Relaxed structures: PbBi

Films of PbBi with (110) faces were cut to different thicknesses. Each has the bulk's composition, and bare surfaces. Indices refer to the conventional cell of the ordered crystal (P4/mmm). On the cubic axes of the simpler crystal in which Pb and Bi aren't told apart, (110) is of the type {100}. The in-plane lattice was held at the bulk's, and all atoms relaxed.

The (110) surface of PbBi (P4/mmm), 4.9 Å film, relaxed in PBEsol (GPAW):
4
Lattice="5.086 0 0 0 4.8825 0 0 0 15.4453" pbc="T T F"
Pb 0 2.441 6.644
Bi 2.543 0 6.753
Bi 2.543 2.441 8.693
Pb 0 0 8.801

The (110) surface of PbBi (P4/mmm), 7.3 Å film, relaxed in PBEsol (GPAW):
6
Lattice="5.086 0 0 0 4.8825 0 0 0 17.8905" pbc="T T F"
Pb 0 2.441 6.581
Bi 2.543 0 6.671
Pb 0 0 8.945
Bi 2.543 2.441 8.945
Bi 2.543 0 11.22
Pb 0 2.441 11.31

The (110) surface of PbBi (P4/mmm), 9.8 Å film, relaxed in PBEsol (GPAW):
8
Lattice="5.086 0 0 0 4.8825 0 0 0 20.3358" pbc="T T F"
Pb 0 2.441 6.589
Bi 2.543 0 6.659
Pb 0 0 8.903
Bi 2.543 2.441 8.866
Pb 0 2.441 11.433
Bi 2.543 0 11.47
Pb 0 0 13.747
Bi 2.543 2.441 13.677

The (110) surface of PbBi (P4/mmm), 12.2 Å film, relaxed in PBEsol (GPAW):
10
Lattice="5.086 0 0 0 4.8825 0 0 0 22.781" pbc="T T F"
Pb 0 2.441 6.538
Bi 2.543 0 6.645
Bi 2.543 2.441 8.848
Pb 0 0 8.877
Bi 2.543 0 11.391
Pb 0 2.441 11.391
Pb 0 0 13.904
Bi 2.543 2.441 13.933
Bi 2.543 0 16.136
Pb 0 2.441 16.243
